HfZr2VS8 (P-4m2)

HfZr2VS8 was modelled from HfZr2TiO8 (P-4m2; itself made from HfO2 by substitution) by replacing O by S, then replacing Ti by V.

Method
We optimised the atoms and lattice with plane-wave PBE in GPAW, keeping the symmetry. For comparison we relaxed it with the machine-learned potential MACE-MPA-0.

Computing times, on virtual CPUs of a shared server
Method | k-points | One run
PBE (GPAW) | 7×7×2 | 2.1 min on 4 CPUs
MACE-MPA-0 | n/a | under 1 s on 1 CPU
One run is the wall time to compute the 12-atom cell from scratch, at fixed geometry with those k-points, plus any analysis of its bands, orbitals and charges, which differs between methods.

A machine-learned potential finds that this structure, once disturbed, distorts and gains at least 161 meV per atom. The density of states is a broadened average over interpolated bands, and can be 20% or more from the value at the Fermi level itself. The orbitals' densities at the program's own Fermi level add up to more than the PBE density of states. Two such values in three are over 10% too low, and some by half. The formation energy's elemental references include the S8 molecule. The spins were started parallel, and another order may lie lower.

Properties
Method | Formation energy (eV/atom) | Spin moment per atom (μB) | Volume per atom (Å³) | Density of states within 0.4 eV of E_F (states/eV per atom)
PBE | −1.090 | 0.08 | 19.78 | 0.29
MACE-MPA-0 | −1.089 | n/a | 19.74 | n/a

It has no band gap in PBE, and the states at the Fermi level are mainly V d and S p. Local-orbital PBE in the program CP2K has no result, as it didn't converge within the allowed steps.

Stability
At 0 K, MACE-MPA-0 finds a vibration that is very soft or unstable.

Structure
Tetragonal, P-4m2 (No. 115), with a = 4.342 Å, c = 12.587 Å
S 2g (0, 1/2, 0.1033), 2g (1/2, 0, 0.1508), 2g (1/2, 0, 0.4050), 2g (0, 1/2, 0.3614)
V 1c (1/2, 1/2, 1/2)
Zr 2e (0, 0, 0.2557)
Hf 1b (1/2, 1/2, 0)